Computed properties of La2PdCu3 (Pmm2)

The starting structure is a calculated one from the Alexandria database (agm005636097).

We optimised the atoms and lattice with plane-wave r2SCAN in our DFT code, keeping the symmetry. For comparison we relaxed it with PBEsol (our DFT code).

Computing times, on virtual CPUs of a shared AMD EPYC server
Method | k-points | One run
r2SCAN (our DFT code) | 10×9×5 | 92 s on 1 CPU
PBEsol (our DFT code) | 10×9×5 | 70 s on 1 CPU
MS2 (VASP) | 10×9×5 | not given
SCAN+rVV10 (VASP) | 10×9×5 | not given
HSE06 (our DFT code) | 8×7×4 | 98 s on 4 CPUs
HSE03 (our DFT code) | 8×7×4 | 97 s on 4 CPUs
One run is the wall time to compute the 6-atom cell from scratch, at fixed geometry with those k-points, plus any analysis of its bands, orbitals and charges, which differs between methods.

The plasma energy is the unscreened one, from the bands' slopes on the Fermi surface, which was sampled on a fine grid of its own, and not on the k-mesh. It is not the plasmon's energy, which is shifted by transitions between bands. Among metals that have been measured, Drude fits to optical data mostly come within 10% of such values for simple and noble metals. They are up to about 40% lower for transition metals and their compounds, and lower still for strongly correlated ones. The mean over directions is a root mean square. The resistivity is only the part that phonons cause in a perfect, ordered crystal, by the Boltzmann equation with harmonic phonons and no thermal expansion. In tests, half of 74 compounds measured 1.1 to 2 times r2SCAN's value, or 1.2 to 2.1 times PBEsol's, in part from their defects. A quarter measured more, carbides often several times as much, and a few about a third less than was computed. The mean over directions is the inverse of the mean conductivity, and is near a polycrystal's value.

Property | Method and value
Formation energy (eV/atom) | r2SCAN gives −0.387, PBEsol gives −0.335
Volume per atom (Å³) | r2SCAN gives 21.14, PBEsol gives 20.35
Resistivity from phonons at 300 K (mean over directions), in μΩ cm | r2SCAN gives 32.5, PBEsol gives 30.4
Drude plasma energy (mean over directions), in eV | r2SCAN gives 4.45, PBEsol gives 4.47

It has no band gap in r2SCAN. It has none in HSE06 or HSE03 either.

At 0 K, r2SCAN finds no imaginary vibration in a supercell of 108 atoms.

The crystal is orthorhombic (Pmm2). Its primitive cell in extended XYZ format, in Å:
6
Lattice="3.8949 0 0 0 4.2894 0 0 0 7.5936" pbc="T T T"
Cu 1.947 0 5.113
Cu 1.947 2.145 1.141
Cu 1.947 2.145 6.287
Pd 1.947 0 2.544
La 0 0 7.588
La 0 2.145 3.743